Relaxed structures: ZrNi2In

In ZrNi2In, every Zr atom was replaced by Mg or Sc. Each began in the structure of ZrNi2In, and the atoms and the lattice relaxed within its symmetry.

ScNi2In (Fm-3m), relaxed in SCAN (GPAW):
{"group": "Fm-3m", "cell": {"a": 6.193}, "sites": [["In", "4a", 0, 0, 0], ["Ni", "8c", 0.25, 0.25, 0.25], ["Sc", "4b", 0, 0, 0.5]]}
